Tetragonal LuCuP2 from first principles

LuCuP2 was derived from LuCuSb2 (P4/nmm) by replacing Sb by P.

The geometry is from r2SCAN (500 eV cutoff) under symmetry constraints. Values from the hybrid HSE06, PBEsol and the machine-learned potential SevenNet-0 follow a separate relaxation.

Computing times, on virtual CPUs of a shared AMD EPYC server
Method | k-points | One run
r2SCAN | 9×9×4 | 50 s on 1 CPU
PBEsol | 9×9×4 | 49 s on 1 CPU
r2SCAN+SOC | 9×9×4 | 92 s on 1 CPU
HSE06 | 7×7×3 | 74 s on 2 CPUs
SevenNet-0 | n/a | under 1 s on 1 CPU
One run is the wall time to compute the 8-atom cell from scratch, at fixed geometry with those k-points, plus any analysis of its bands, orbitals and charges, which differs between methods.

The formation energy's elemental references include orthorhombic P. HSE06 tends to make a metal's bands too wide and its moments too large, so a GGA is often nearer to measurement. The density of states is a broadened average over interpolated bands, and can be 20% or more from the value at the Fermi level itself.

The crystal is tetragonal (P4/nmm). Its primitive cell in JSON:
{"lattice_angstrom": [[3.6541, 0.0, 0.0], [0.0, 3.6541, 0.0], [0.0, 0.0, 9.5818]], "species": ["Cu", "Cu", "P", "P", "P", "P", "Lu", "Lu"], "fractional": [[0.0, 0.0, 0.0], [0.5, 0.5, 0.0], [0.0, 0.0, 0.5], [0.5, 0.5, 0.5], [0.5, 0.0, 0.8403], [0.0, 0.5, 0.1597], [0.5, 0.0, 0.2706], [0.0, 0.5, 0.7294]]}

Method | Formation energy (eV/atom) | Volume per atom (Å³) | Density of states at E_F (states/eV per atom) | Highest phonon at Γ (cm⁻¹)
r2SCAN | −0.941 | 15.99 | 0.19 | n/a
HSE06 | −0.930 | 16.13 | 0.14 | 312
PBEsol | −0.918 | 15.47 | 0.19 | n/a
SevenNet-0 | −0.850 | 16.13 | n/a | 283

It has no band gap in r2SCAN. It has none in HSE06 either.

At 0 K, PBEsol finds it unstable, with imaginary vibration at the zone centre (down to 63i cm⁻¹).